Relaxed structures: CuIn2Al3O8

In CuIn2Al3O8, every In atom was replaced by Sc or Ga. Each began in the structure of CuIn2Al3O8, and the atoms and the lattice relaxed within its symmetry.

CuGa2Al3O8 (P1), held on the lattice of CuIn2Al3O8, relaxed in PBE:
14
Lattice="-3.2688 0.0002 0.0001 -0.0002 -0.5609 5.7162 1.6339 8.5473 -0.0001" pbc="T T T"
Ga -3.21 0.269 0.291
Cu -0.569 6.157 0.328
O 0.044 2.923 0.375
O 0.08 7.766 0.985
O 0.042 0.893 2.182
Al 0.034 2.796 2.275
O 0.03 4.719 2.658
Ga 0.051 8.211 2.966
O -1.602 2.736 3.173
Al -1.607 5.177 3.419
O -1.601 7.036 3.474
O -1.595 0.543 4.872
Al -1.591 2.558 5.099
O -1.586 4.404 5.058
